Relaxed structures: InAlS3

One point defect at a time was put into InAlS3: Al vacancy; Al interstitial; H interstitial. The perfect cell has 30 atoms. Its lattice was held, and the atoms relaxed.

A neutral Al vacancy in InAlS3 (R3c), 30-atom cell, relaxed in r2SCAN (VASP):
29
Lattice="-3.1602 5.4737 0 3.1602 5.4737 0 0 0 -16.9016" pbc="T T T"
Al 0 3.649 -16.615
S 0.802 5.575 -15.392
S -1.893 7.465 -15.392
S 1.091 8.855 -15.392
In 0 0 -14.508
Al 0 7.298 -13.826
S -1.253 5.654 -12.606
S 2.05 7.035 -12.606
S -0.797 9.205 -12.606
In 0 3.649 -11.71
Al 0 0 -11.009
S 0.797 1.916 -9.824
S -1.899 3.825 -9.824
S 1.102 5.206 -9.824
In 0 7.298 -8.931
Al 0 3.649 -8.181
S -0.864 5.557 -7.059
S 1.94 7.421 -7.059
S -1.076 8.917 -7.059
In 0 0 -5.83
Al 0 7.298 -5.534
S 1.132 5.735 -4.199
S -1.92 7.099 -4.199
S 0.788 9.06 -4.199
In 0 3.649 -3.269
S -0.737 1.963 -1.276
S 1.829 3.854 -1.276
S -1.092 5.131 -1.276
In 0 7.298 -0.492

A neutral Al vacancy in InAlS3 (R3c), 30-atom cell, relaxed in PBE (VASP):
29
Lattice="-3.1858 5.518 0 3.1858 5.518 0 0 0 -16.9974" pbc="T T T"
Al 0 3.679 -16.71
S 0.804 5.625 -15.476
S -1.903 7.527 -15.476
S 1.098 8.92 -15.476
In 0 0 -14.595
Al 0 7.357 -13.904
S -1.269 5.704 -12.675
S 2.066 7.085 -12.675
S -0.798 9.283 -12.675
In 0 3.679 -11.782
Al 0 0 -11.07
S 0.796 1.935 -9.879
S -1.908 3.861 -9.879
S 1.112 5.24 -9.879
In 0 7.357 -8.989
Al 0 3.679 -8.221
S -0.865 5.606 -7.101
S 1.949 7.484 -7.101
S -1.084 8.982 -7.101
In 0 0 -5.865
Al 0 7.357 -5.565
S 1.147 5.795 -4.217
S -1.927 7.145 -4.217
S 0.78 9.132 -4.217
In 0 3.679 -3.306
S -0.738 1.99 -1.278
S 1.832 3.884 -1.278
S -1.094 5.162 -1.278
In 0 7.357 -0.505

A neutral Al interstitial in InAlS3 (R3c), 30-atom cell, relaxed in r2SCAN (VASP):
31
Lattice="-3.1602 5.4737 0 3.1602 5.4737 0 0 0 -16.9016" pbc="T T T"
Al -0.082 3.665 -16.829
S 1.059 2.134 -15.371
S 0.596 5.482 -15.41
S 1.004 8.921 -15.357
In 2.967 5.536 -14.428
Al -0.128 7.334 -13.78
In -0.345 3.594 -13.44
S -1.497 5.914 -12.656
S 1.725 6.711 -12.591
S -0.468 9.058 -12.222
Al 0.649 3.603 -11.096
Al -2.964 5.446 -10.956
S -1.577 3.839 -9.777
S 0.916 1.84 -9.67
S 1.364 5.204 -9.64
In 0.18 7.381 -8.892
Al 0.045 3.682 -7.996
S -0.749 5.613 -6.951
S -1.035 8.86 -6.95
S 1.955 7.485 -6.921
In -3.112 5.474 -6.032
Al -0.002 7.299 -5.332
S 1.244 5.646 -4.17
S -2.067 7.039 -4.154
S 0.774 9.206 -4.162
In -0.033 3.651 -3.28
Al 3.089 5.485 -2.565
S -0.899 1.914 -1.381
S 1.85 3.825 -1.393
S -1.193 5.217 -1.408
In -0.106 7.275 -0.421

A neutral Al interstitial in InAlS3 (R3c), 30-atom cell, relaxed in PBE (VASP):
31
Lattice="-3.1858 5.518 0 3.1858 5.518 0 0 0 -16.9974" pbc="T T T"
Al -0.083 3.694 -16.92
S 1.072 2.154 -15.455
S 0.594 5.535 -15.496
S 1.014 8.992 -15.443
In 2.99 5.584 -14.504
Al -0.128 7.399 -13.869
In -0.338 3.626 -13.529
S -1.508 5.96 -12.725
S 1.735 6.767 -12.655
S -0.473 9.12 -12.27
Al 0.649 3.627 -11.147
Al -2.999 5.499 -11.021
S -1.571 3.879 -9.849
S 0.909 1.852 -9.711
S 1.385 5.237 -9.684
In 0.184 7.447 -8.957
Al 0.043 3.712 -8.033
S -0.751 5.664 -6.993
S 1.961 7.549 -6.958
S -1.041 8.924 -6.992
In -3.137 5.518 -6.073
Al -0.003 7.359 -5.362
S 1.26 5.693 -4.195
S -2.084 7.088 -4.178
S 0.772 9.284 -4.185
In -0.033 3.678 -3.304
Al 3.114 5.528 -2.58
S -0.894 1.93 -1.391
S 1.856 3.863 -1.396
S -1.203 5.244 -1.422
In -0.105 7.33 -0.439

A neutral H interstitial in InAlS3 (R3c), 30-atom cell, relaxed in r2SCAN (VASP):
31
Lattice="-3.1602 5.4737 0 3.1602 5.4737 0 0 0 -16.9016" pbc="T T T"
Al -0.059 3.523 -16.779
S -1.911 7.426 -15.492
S 1.105 8.756 -15.453
S 0.763 5.352 -15.329
In -3.044 5.431 -14.49
H 0.655 4.483 -14.287
Al -0.019 7.342 -13.803
S -1.242 5.68 -12.572
S 2.051 7.03 -12.639
S -0.817 9.2 -12.598
In -0.037 3.627 -11.641
Al 3.131 5.485 -10.999
S 0.771 1.9 -9.784
S -1.936 3.838 -9.793
S 1.094 5.207 -9.8
In -0.017 7.293 -8.892
Al -0.018 3.643 -8.181
S -0.811 5.546 -6.996
S 1.887 7.471 -6.995
S -1.127 8.847 -7
In 3.143 5.463 -6.101
Al -0.014 7.282 -5.402
S 1.242 5.643 -4.202
S -2.059 7.018 -4.2
S 0.778 9.195 -4.206
In -0.016 3.636 -3.313
Al -0.001 10.922 -2.619
S -0.825 1.864 -1.417
S 1.862 3.847 -1.405
S -1.142 5.159 -1.389
In -0.076 7.322 -0.554

A neutral H interstitial in InAlS3 (R3c), 30-atom cell, relaxed in PBE (VASP):
31
Lattice="-3.1858 5.518 0 3.1858 5.518 0 0 0 -16.9974" pbc="T T T"
Al -0.059 3.553 -16.864
S -1.906 7.491 -15.578
S 1.113 8.818 -15.55
S 0.771 5.391 -15.405
In -3.053 5.475 -14.577
H 0.717 4.52 -14.349
Al -0.02 7.4 -13.881
S 2.067 7.077 -12.719
S -0.825 9.277 -12.673
S -1.26 5.73 -12.64
In -0.045 3.652 -11.708
Al 3.149 5.529 -11.063
S 1.098 5.243 -9.857
S 0.765 1.919 -9.839
S -1.95 3.876 -9.847
In -0.021 7.353 -8.947
Al -0.022 3.673 -8.226
S -0.813 5.593 -7.034
S 1.893 7.535 -7.034
S -1.138 8.912 -7.041
In 3.166 5.508 -6.14
Al -0.016 7.342 -5.433
S 1.257 5.694 -4.224
S -2.078 7.069 -4.222
S 0.775 9.274 -4.227
In -0.02 3.667 -3.336
Al -0.001 11.013 -2.634
S -0.825 1.878 -1.416
S 1.861 3.889 -1.414
S -1.157 5.188 -1.391
In -0.084 7.388 -0.58
